BaSrCdAs2 (P3m1)

BaSrCdAs2 was modelled from BaSrZnAs2 (P3m1; itself made from Sr2ZnP2 by substitution) by replacing Zn by Cd.

We optimised the atoms and lattice with plane-wave PBEsol in VASP, keeping the symmetry. We then ran the hybrid HSE06+D3(BJ) (VASP) on the result. For comparison we relaxed it with the machine-learned potential PET-MAD-S 1.6.

Computing times, on virtual CPUs of a shared server
Method | k-points | One run
PBEsol (VASP) | 10×10×4 | 80 s on 1 CPU
r2SCAN (VASP) | 10×10×4 | 6.9 min on 2 CPUs
HSE06+D3(BJ) (VASP) | 5×5×2 | 5.5 min on 4 CPUs
PET-MAD-S 1.6 | n/a | under 1 s on 1 CPU
One run is the wall time to compute the 5-atom cell from scratch, at fixed geometry with those k-points, plus any analysis of its bands, orbitals and charges, which differs between methods.

The crystal is trigonal (P3m1). Its primitive cell in fractional coordinates:
a, b, c = 4.61, 4.61, 8.109 Å; α, β, γ = 90°, 90°, 120°
Cd 0 0 0.9346
As 0 0 0.542
As 0.6667 0.3333 0.0196
Sr 0.3333 0.6667 0.7167
Ba 0.3333 0.6667 0.2871

Property | PBEsol | HSE06+D3(BJ) | PET-MAD-S 1.6
Band gap (eV) | 0.00 | 0.32 | n/a
Formation energy (eV/atom) | −0.809 | n/a | −1.016
Volume per atom (Å³) | 29.86 | n/a | 30.64
Bulk modulus (GPa) | 42 | n/a | 41
Shear modulus (GPa) | 19 | n/a | 20
Highest TO phonon at Γ (cm⁻¹) | 163 | n/a | 160

It has no band gap in PBEsol.

At 0 K, PBEsol finds no imaginary vibration at the zone centre.